Relaxed structures: TaSe2

The amount of Y in TaSe2 was varied, by putting it in place of one Ta atom (site 3 of 3) in cells of 48 and 12 atoms. In each cell the atoms and the lattice relaxed.

TaSe2 (P-6m2), relaxed in optB88-vdW (VASP):
{"group": "P-6m2", "cell": {"a": 3.476, "c": 25.931}, "sites": [["Se", "2g", 0, 0, 0.4351], ["Se", "2h", "1/3", "2/3", 0.0649], ["Se", "2i", "2/3", "1/3", 0.1839], ["Se", "2i", "2/3", "1/3", 0.3137], ["Ta", "1a", 0, 0, 0], ["Ta", "1d", "1/3", "2/3", 0.5], ["Ta", "2g", 0, 0, 0.2486]]}

Y substituting for Ta (site 3 of 3) in TaSe2 (P-6m2), 6.25% Y, relaxed in r2SCAN+D3(BJ) (our DFT code):
{"group": "P3m1", "cell": {"a": 6.962, "c": 25.705}, "sites": [["Se", "1a", 0, 0, 0.4344], ["Se", "1a", 0, 0, 0.5676], ["Se", "1b", "1/3", "2/3", 0.1873], ["Se", "1b", "1/3", "2/3", 0.3095], ["Se", "1b", "1/3", "2/3", 0.6845], ["Se", "1b", "1/3", "2/3", 0.8179], ["Se", "1c", "2/3", "1/3", 0.0607], ["Se", "1c", "2/3", "1/3", 0.9373], ["Se", "3d", 0.0022, 0.5011, 0.5643], ["Se", "3d", 0.0028, 0.5014, 0.4377], ["Se", "3d", 0.1649, 0.3298, 0.9343], ["Se", "3d", 0.1653, 0.3306, 0.0641], ["Se", "3d", 0.3358, 0.1679, 0.688], ["Se", "3d", 0.3361, 0.1681, 0.8144], ["Se", "3d", 0.349, 0.1745, 0.181], ["Se", "3d", 0.3524, 0.1762, 0.3165], ["Ta", "1a", 0, 0, 0.7514], ["Ta", "1a", 0, 0, 0.9992], ["Ta", "1c", "2/3", "1/3", 0.5008], ["Ta", "3d", 0.0146, 0.5073, 0.7513], ["Ta", "3d", 0.0152, 0.5076, 0.9991], ["Ta", "3d", 0.1598, 0.3196, 0.501], ["Ta", "3d", 0.5123, 0.0246, 0.2483], ["Y", "1a", 0, 0, 0.2495]]}

Y substituting for Ta (site 3 of 3) in TaSe2 (P-6m2), 6.25% Y, relaxed in rVV10 (our DFT code):
{"group": "P3m1", "cell": {"a": 7.056, "c": 25.786}, "sites": [["Se", "1a", 0, 0, 0.4354], ["Se", "1a", 0, 0, 0.5663], ["Se", "1b", "1/3", "2/3", 0.186], ["Se", "1b", "1/3", "2/3", 0.3102], ["Se", "1b", "1/3", "2/3", 0.6859], ["Se", "1b", "1/3", "2/3", 0.8165], ["Se", "1c", "2/3", "1/3", 0.0642], ["Se", "1c", "2/3", "1/3", 0.9342], ["Se", "3d", 0.0006, 0.5003, 0.4356], ["Se", "3d", 0.1665, 0.3329, 0.934], ["Se", "3d", 0.1667, 0.3334, 0.0647], ["Se", "3d", 0.3333, 0.1667, 0.686], ["Se", "3d", 0.3334, 0.1667, 0.8165], ["Se", "3d", 0.3475, 0.1737, 0.18], ["Se", "3d", 0.3523, 0.1761, 0.3175], ["Se", "3d", 0.5001, 0.0001, 0.5661], ["Ta", "1a", 0, 0, 0.7514], ["Ta", "1a", 0, 0, 0.9995], ["Ta", "1c", "2/3", "1/3", 0.5006], ["Ta", "3d", 0.0002, 0.5001, 0.7514], ["Ta", "3d", 0.0012, 0.5006, 0.9993], ["Ta", "3d", 0.1665, 0.3329, 0.5009], ["Ta", "3d", 0.5118, 0.0237, 0.248], ["Y", "1a", 0, 0, 0.2499]]}

Y substituting for Ta (site 3 of 3) in TaSe2 (P-6m2), 6.25% Y, relaxed in HSE06+D3(BJ) (our DFT code):
{"group": "P3m1", "cell": {"a": 6.859, "c": 24.468}, "sites": [["Se", "1a", 0, 0, 0.4309], ["Se", "1a", 0, 0, 0.5717], ["Se", "1b", "1/3", "2/3", 0.1837], ["Se", "1b", "1/3", "2/3", 0.3119], ["Se", "1b", "1/3", "2/3", 0.6812], ["Se", "1b", "1/3", "2/3", 0.8219], ["Se", "1c", "2/3", "1/3", 0.0628], ["Se", "1c", "2/3", "1/3", 0.9343], ["Se", "3d", 0.0028, 0.5014, 0.5675], ["Se", "3d", 0.004, 0.502, 0.435], ["Se", "3d", 0.1642, 0.3284, 0.9306], ["Se", "3d", 0.1652, 0.3303, 0.0672], ["Se", "3d", 0.3365, 0.1682, 0.6855], ["Se", "3d", 0.3373, 0.1686, 0.8179], ["Se", "3d", 0.348, 0.174, 0.1772], ["Se", "3d", 0.353, 0.1765, 0.3195], ["Ta", "1a", 0, 0, 0.7521], ["Ta", "1a", 0, 0, 0.9991], ["Ta", "1c", "2/3", "1/3", 0.5009], ["Ta", "3d", 0.0163, 0.5081, 0.7519], ["Ta", "3d", 0.0169, 0.5084, 0.9987], ["Ta", "3d", 0.1588, 0.3175, 0.5014], ["Ta", "3d", 0.512, 0.024, 0.2476], ["Y", "1a", 0, 0, 0.2494]]}

Y substituting for Ta (site 3 of 3) in TaSe2 (P-6m2), 25% Y, relaxed in r2SCAN+D3(BJ) (our DFT code):
12
Lattice="3.5086 0 0 -1.7543 3.0385 0 0 0 26.1398" pbc="T T T"
Se 0 2.026 1.501
Se 1.754 1.013 4.564
Y 0 0 6.484
Se 1.754 1.013 8.437
Se 0 0 11.575
Ta 0 2.026 13.214
Se 0 0 14.862
Se 1.754 1.013 17.996
Ta 0 0 19.64
Se 1.754 1.013 21.276
Se 0 2.026 24.357
Ta 0 0 26.003

Y substituting for Ta (site 3 of 3) in TaSe2 (P-6m2), 25% Y, relaxed in rVV10 (our DFT code):
12
Lattice="3.5613 0 0 -1.7806 3.0842 0 0 0 26.1335" pbc="T T T"
Se 0 2.056 1.531
Se 1.781 1.028 4.537
Y 0 0 6.476
Se 1.781 1.028 8.457
Se 0 0 11.541
Ta 0 2.056 13.21
Se 0 0 14.889
Se 1.781 1.028 17.964
Ta 0 0 19.641
Se 1.781 1.028 21.306
Se 0 2.056 24.319
Ta 0 0 25.997

Y substituting for Ta (site 3 of 3) in TaSe2 (P-6m2), 25% Y, relaxed in optB88-vdW (VASP):
12
Lattice="3.5334 0 0 -1.7667 3.06 0 0 0 26.2887" pbc="T T T"
Se 0 2.04 1.526
Se 1.767 1.02 4.582
Y 0 0 6.515
Se 1.767 1.02 8.486
Se 0 0 11.624
Ta 0 2.04 13.288
Se 0 0 14.959
Se 1.767 1.02 18.088
Ta 0 0 19.757
Se 1.767 1.02 21.417
Se 0 2.04 24.483
Ta 0 0 26.152

Y substituting for Ta (site 3 of 3) in TaSe2 (P-6m2), 25% Y, relaxed in HSE06+D3(BJ) (our DFT code):
12
Lattice="3.4492 0 0 -1.7246 2.9871 0 0 0 24.9965" pbc="T T T"
Se 0 1.991 1.498
Se 1.725 0.996 4.26
Y 0 0 6.157
Se 1.725 0.996 8.136
Se 0 0 11.016
Ta 0 1.991 12.658
Se 0 0 14.311
Se 1.725 0.996 17.15
Ta 0 0 18.799
Se 1.725 0.996 20.437
Se 0 1.991 23.203
Ta 0 0 24.852
